Monoclinic Cd3Zn3S4Se2 from first principles

The starting structure is that of ZnS (F-43m), with 1/3 of the S replaced by Se and 1/2 of the Zn replaced by Cd in one ordered arrangement.

Our DFT code relaxed the cell in HSE06, with our DFT code's soft PAW datasets, plane waves to 420 eV, Gaussian smearing of 0.02 eV, and energies, forces and stresses corrected to twice the k-points along each axis by r2SCAN's change. That geometry also served for G0W0@PBE (VASP).

Computing times, on virtual CPUs of a shared Intel Xeon server
Method | k-points | One run
HSE06 (our DFT code) | 5×3×5 | 6 min on 16 CPUs
r2SCAN (our DFT code) | 6×3×6 | 2.2 min on 6 CPUs
r2SCAN+rVV10 (our DFT code) | 6×3×6 | 1.7 min on 4 CPUs
r2SCANh (our DFT code) | 4×2×4 | 4.9 min on 16 CPUs
G0W0@PBE (VASP) | 2×1×2 | not given
evGW@r2SCAN (VASP) | 2×1×2 | not given
One run is the wall time to compute the 12-atom cell from scratch, at fixed geometry with those k-points, plus any analysis of its bands, orbitals and charges, which differs between methods. Semilocal runs correct the energies, forces and stresses of HSE06 (our DFT code) and r2SCANh (our DFT code) for a coarse k-mesh, and a single run's time leaves them out.

The G0W0@PBE gap is rough, as its basis and k-mesh aren't fully converged. The formation energy's elemental references include the S8 molecule.

Method | Band gap (eV) | Formation energy (eV/atom) | Volume per atom (Å³)
HSE06 | 2.09 | −0.841 | 23.62
G0W0@PBE | 1.82 | n/a | n/a

In HSE06 the gap is direct. evGW@r2SCAN tends to overestimate gaps. The self-consistent evGW@r2SCAN in the program VASP gives a band gap of 2.35 eV. PBEsol+D3(BJ) in the program VASP disagrees on the band gap, giving 0.94 eV. BEEF-vdW typically makes a semiconductor's gap 0.9 eV too narrow. BEEF-vdW in the program VASP disagrees on the band gap, giving 1.01 eV.

At 0 K, PBEsol in our DFT code finds no imaginary vibration at the zone centre.

The crystal is monoclinic (Cm). Its primitive cell in POSCAR format:
Cd3Zn3S4Se2
1.0
0 4.0411 0
-1.8731 0 7.9558
8.8203 -2.0205 -0.0182
S Zn Se Cd
4 3 2 3
Direct
0.7553 0.1393 0.5106
0.4161 0.4424 0.8323
0.091 0.2756 0.1819
0.074 0.8014 0.1481
0.0021 0.0103 0.0043
0.6662 0.3153 0.3324
0.331 0.176 0.6619
0.7401 0.6098 0.4803
0.4188 0.9778 0.8376
0.3372 0.6638 0.6744
0.0051 0.4889 0.0102
0.663 0.8494 0.326